Monoclinic NaCaCoF6 from first principles

The starting structure is that of LiCaCoF6 (P-31c), with Li replaced by Na.

Method
VASP relaxed the atoms and the lattice in PBE+U, with PBE PAW potentials (F, Na_pv, Ca_pv, Co), a 520 eV cutoff, Gaussian smearing of 0.05 eV, U = 3.32 eV on Co d and 5×5×3 k-points along the computed cell's own vectors. r2SCAN was run once at that geometry, with no U, from the same starting spins. The spins are collinear and spin–orbit coupling is left out, so no moment has an orbital part. An atom's moment is the part within a sphere round it, so the atoms' moments needn't add up to the cell's. In a test, such moments on V to Ni lay typically 0.2 to 0.4 μB from measured ordered moments. In a test, a search of spin orders like the one below ended with antiparallel spins for three in four known antiferromagnets, and with parallel ones for seven in eight ferromagnets.

Computing times, on virtual CPUs of a shared Intel Xeon server
Method | k-points | Work | Runs | Total CPU time
PBE+U (VASP) | 5×5×3 | 1 cell of 18 atoms, relaxed | 24 | 17 h
r2SCAN (VASP) | 5×5×3 | 1 cell of 18 atoms, fixed geometry | 1 | 4.7 h
A total includes any relaxation, mostly from another method's geometry, and further runs for band edges, spin states, other properties or references, whose cells and meshes can differ.

The relaxed crystal lies within 0.1 Å of the higher symmetry P-31c. In a test of crystals so near a higher symmetry, about one in twenty had stopped over 1 meV per atom short of its minimum. The PBE+U formation energy is against the pure elements, each relaxed by the same method but with no U on Co. It includes the fitted corrections of Wang et al. (2021) that the Materials Project uses: −0.462 eV for each F and −1.638 eV for each Co. In a test on known compounds, such values lay typically 0.05 eV per atom from measured enthalpies, and over 0.18 in one case of ten. It doesn't show whether the crystal is stable against other compounds.

Structure
The crystal is monoclinic, C2/c (No. 15), with a = 5.502 Å, b = 9.400 Å, c = 9.665 Å, β = 90.1°. These and the sites are of the conventional cell, and the computed one has 18 atoms.

Element | Site | Position | Spin moment in PBE+U (μB) | Spin moment in r2SCAN (μB)
F | 8f | 0.2067, 0.1596, 0.1349 | 0.09 | 0.10
F | 8f | 0.3452, 0.0264, 0.3653 | 0.11 | 0.12
F | 8f | 0.1362, 0.1861, 0.6359 | 0.11 | 0.11
Na | 4e | 0, 0.3321, 1/4 | 0.00 | 0.00
Ca | 4a | 0, 0, 0 | 0.02 | 0.02
Co | 4e | 0, 0.6657, 1/4 | 3.28 | 3.24

Results
Property | Method and value
Net spin moment of the 18-atom cell | PBE+U gives 8.00 μB, r2SCAN gives 8.00 μB
Formation energy | PBE+U gives −3.087 eV/atom
Volume | PBE+U gives 13.89 Å³ per atom

In PBE+U the state given has parallel spins, and a gap at the computed k-points. Its spins started with sizes of 4 μB on Co. The crystal was first relaxed from a start with parallel spins, and one other pattern of signs was then tried at that geometry. The first state was taken further. The other had antiparallel spins that cancel, and lay 3 meV per atom of Co above it. So small a difference leaves the true order open. The same was done from low starting moments on Co, which ended 39 meV per atom higher, with no moment on Co. While the symmetry was kept, the lowest of these states had partly filled d levels and no gap. So it was relaxed again with no symmetry, which lets the d orbitals fill otherwise. That lowered it by 63 meV per atom, and gave the structure and values here. The orders weren't compared again. Any distortions of under 0.02 Å were then averaged out. The crystal started in the space group P-31c and ended in C2/c. That change may belong to this one state at 0 K, and need not be seen in a sample.